Relaxed structures: In6Se5S

In a sheet of In6Se5S, every In atom was replaced by Al or Ga. Each began in the structure of In6Se5S, and the atoms and the in-plane lattice relaxed within its symmetry.

A sheet of In6Se5S, relaxed in PBE (GPAW):
12
Lattice="10.6888 -0.0005 0 -0.7642 3.9694 0 0 0 18.393" pbc="T T F"
Se 3.083 2.652 6.478
Se 9.891 3.962 6.485
S 6.868 1.322 6.671
In 2.286 0.44 7.756
In 9.128 1.757 7.787
In 5.374 3.093 7.786
In 2.287 0.44 10.573
In 9.157 1.763 10.601
In 5.352 3.089 10.602
Se 0.005 0.001 11.885
Se 6.87 1.323 11.904
Se 3.047 2.645 11.87

A sheet of In6Se5S, relaxed in LDA (SIESTA):
12
Lattice="10.4465 -0.0008 0 -0.7469 3.8799 0 0 0 18.393" pbc="T T F"
Se 3.015 2.592 6.502
Se 9.665 3.873 6.51
S 6.713 1.292 6.673
In 2.234 0.43 7.794
In 8.916 1.717 7.826
In 5.259 3.024 7.819
In 2.235 0.43 10.538
In 8.947 1.722 10.568
In 5.231 3.019 10.563
Se 2.979 2.585 11.85
Se 0.006 0.001 11.866
Se 6.712 1.292 11.885

A sheet of Al6Se5S, relaxed in PBE (GPAW):
12
Lattice="9.9026 -0.0009 0 -0.7081 3.6782 0 0 0 17.9848" pbc="T T F"
Se 2.862 2.458 6.509
Se 9.156 3.67 6.511
S 6.36 1.224 6.694
Al 2.117 0.407 7.675
Al 8.438 1.624 7.698
Al 4.995 2.869 7.699
Al 2.119 0.408 10.264
Al 8.48 1.632 10.286
Al 4.965 2.863 10.289
Se 2.828 2.452 11.444
Se 0.004 0.001 11.458
Se 6.365 1.225 11.485

A sheet of Ga6Se5S, relaxed in PBE (GPAW):
12
Lattice="10.028 -0.0011 0 -0.7172 3.7252 0 0 0 17.8352" pbc="T T F"
Se 2.896 2.489 6.478
Se 9.276 3.717 6.482
S 6.444 1.241 6.651
Ga 2.145 0.413 7.655
Ga 8.555 1.647 7.681
Ga 5.05 2.904 7.685
Ga 2.145 0.413 10.132
Ga 8.589 1.653 10.157
Ga 5.023 2.899 10.162
Se 0.004 0.001 11.34
Se 2.86 2.482 11.326
Se 6.445 1.241 11.363

A sheet of Ga6Se5S, relaxed in LDA (SIESTA):
12
Lattice="9.7879 -0.0013 0 -0.7001 3.6364 0 0 0 17.8352" pbc="T T F"
Se 2.83 2.43 6.51
Se 9.05 3.628 6.515
S 6.29 1.211 6.667
Ga 2.093 0.403 7.689
Ga 8.341 1.606 7.717
Ga 4.94 2.837 7.716
Ga 2.093 0.403 10.098
Ga 8.38 1.613 10.126
Ga 4.906 2.83 10.127
Se 0.004 0.001 11.311
Se 6.29 1.211 11.339
Se 2.792 2.423 11.296
